Relaxed structures: Hf2Rh

In Hf2Rh, one Hf atom in 16 (6-fold site) was replaced by Sc or Zr. All runs used one cell of 24 atoms, in which the atoms and the lattice relaxed.

Hf2Rh (Fd-3m), relaxed in HSE06:
{"group": "Fd-3m", "origin": 2, "cell": {"a": 12.325}, "sites": [["Hf", "16c", 0, 0, 0], ["Hf", "48f", 0.0609, 0.375, 0.875], ["Rh", "32e", 0.0276, 0.0276, 0.2224]]}

Hf2Rh (Fd-3m), relaxed in HSEsol:
{"group": "Fd-3m", "origin": 2, "cell": {"a": 12.222}, "sites": [["Hf", "16c", 0, 0, 0], ["Hf", "48f", 0.0609, 0.375, 0.875], ["Rh", "32e", 0.0279, 0.0279, 0.2221]]}

Sc substituting for Hf (6-fold site) in Hf2Rh (Fd-3m), 1 in 16, relaxed in r2SCAN:
{"group": "R-3m", "cell": {"a": 8.717, "c": 21.203}, "sites": [["Hf", "9e", 0, 0.5, 0], ["Hf", "18h", 0.0847, 0.5424, 0.6036], ["Hf", "18h", 0.0852, 0.5426, 0.8536], ["Rh", "6c", 0, 0, 0.2794], ["Rh", "18h", 0.0726, 0.5363, 0.2604], ["Sc", "3b", 0, 0, 0.5]]}

Sc substituting for Hf (6-fold site) in Hf2Rh (Fd-3m), 1 in 16, relaxed in PBEsol:
{"group": "R-3m", "cell": {"a": 8.635, "c": 21.073}, "sites": [["Hf", "9e", 0, 0.5, 0], ["Hf", "18h", 0.0846, 0.5423, 0.6036], ["Hf", "18h", 0.0847, 0.5423, 0.8537], ["Rh", "6c", 0, 0, 0.2802], ["Rh", "18h", 0.0754, 0.5377, 0.2604], ["Sc", "3b", 0, 0, 0.5]]}

Sc substituting for Hf (6-fold site) in Hf2Rh (Fd-3m), 1 in 16, relaxed in HSE06:
{"group": "R-3m", "cell": {"a": 8.742, "c": 21.192}, "sites": [["Hf", "9e", 0, 0.5, 0], ["Hf", "18h", 0.0848, 0.5424, 0.6036], ["Hf", "18h", 0.0857, 0.5428, 0.8534], ["Rh", "6c", 0, 0, 0.279], ["Rh", "18h", 0.0705, 0.5352, 0.2604], ["Sc", "3b", 0, 0, 0.5]]}

Zr substituting for Hf (6-fold site) in Hf2Rh (Fd-3m), 1 in 16, relaxed in r2SCAN:
{"group": "R-3m", "cell": {"a": 8.731, "c": 21.23}, "sites": [["Hf", "9e", 0, 0.5, 0], ["Hf", "18h", 0.0849, 0.5425, 0.6038], ["Hf", "18h", 0.0865, 0.5433, 0.8537], ["Rh", "6c", 0, 0, 0.279], ["Rh", "18h", 0.0728, 0.5364, 0.26], ["Zr", "3b", 0, 0, 0.5]]}

Zr substituting for Hf (6-fold site) in Hf2Rh (Fd-3m), 1 in 16, relaxed in PBEsol:
{"group": "R-3m", "cell": {"a": 8.652, "c": 21.077}, "sites": [["Hf", "9e", 0, 0.5, 0], ["Hf", "18h", 0.0846, 0.5423, 0.6038], ["Hf", "18h", 0.0858, 0.5429, 0.8537], ["Rh", "6c", 0, 0, 0.2797], ["Rh", "18h", 0.0758, 0.5379, 0.2602], ["Zr", "3b", 0, 0, 0.5]]}

Zr substituting for Hf (6-fold site) in Hf2Rh (Fd-3m), 1 in 16, relaxed in HSE06:
{"group": "R-3m", "cell": {"a": 8.738, "c": 21.275}, "sites": [["Hf", "9e", 0, 0.5, 0], ["Hf", "18h", 0.0854, 0.5427, 0.6037], ["Hf", "18h", 0.0864, 0.5432, 0.8536], ["Rh", "6c", 0, 0, 0.2782], ["Rh", "18h", 0.0715, 0.5358, 0.2595], ["Zr", "3b", 0, 0, 0.5]]}

Zr substituting for Hf (6-fold site) in Hf2Rh (Fd-3m), 1 in 16, relaxed in HSEsol:
{"group": "R-3m", "cell": {"a": 8.666, "c": 21.099}, "sites": [["Hf", "9e", 0, 0.5, 0], ["Hf", "18h", 0.0852, 0.5426, 0.6037], ["Hf", "18h", 0.0864, 0.5432, 0.8536], ["Rh", "6c", 0, 0, 0.2784], ["Rh", "18h", 0.0722, 0.5361, 0.2597], ["Zr", "3b", 0, 0, 0.5]]}
